Sr2Zr2Bi3Cl3 (Amm2)

This crystal was derived from Sr2Zr2As3Cl3 (Amm2; itself made from BaZrSe3 by substitution) by replacing As by P, then replacing P by Bi.

Method
VASP relaxed the cell in PBE, with PBE PAW potentials (Cl, Sr_sv, Zr_sv, Bi_d), a 450 eV cutoff, Gaussian smearing of 0.1 eV. A copy was also relaxed with the machine-learned potential PET-OMat-S.

Computing times, on virtual CPUs of a shared server
Method | k-points | One run
PBE (VASP) | 5×6×6 | 5.5 min on 2 CPUs
TPSS (VASP) | 5×6×6 | 4.6 min on 6 CPUs
PET-OMat-S | n/a | under 1 s on 1 CPU
One run is the wall time to compute the 10-atom cell from scratch, at fixed geometry with those k-points, plus any analysis of its bands, orbitals and charges, which differs between methods.

A machine-learned potential finds that this structure, once disturbed, distorts and gains at least 76 meV per atom. The density of states is a broadened average over interpolated bands, and can be 20% or more from the value at the Fermi level itself.

Structure
The crystal is orthorhombic (Amm2). Its primitive cell in fractional coordinates:
a, b, c = 6.381, 7.979, 7.979 Å; α, β, γ = 55.01°, 90°, 90°
Cl 0.5 0.1499 0.686
Cl 0.5 0.686 0.1499
Cl 0 0.8626 0.8626
Bi 0.5 0.1866 0.1866
Bi 0 0.819 0.3955
Bi 0 0.3955 0.819
Sr 0 0.2945 0.2945
Sr 0.5 0.5832 0.5832
Zr 0.7501 0.0113 0.0113
Zr 0.2499 0.0113 0.0113

Properties
Property | PBE | PET-OMat-S
Formation energy (eV/atom) | −1.029 | −1.067
Volume per atom (Å³) | 33.28 | 32.92
Density of states at E_F (states/eV per atom) | 0.30 | n/a

It has no band gap in PBE, and the states at the Fermi level are mainly Zr d and Bi p.

Stability
At 0 K, PET-OMat-S finds it unstable, with imaginary vibration at the zone centre (down to 59i cm⁻¹).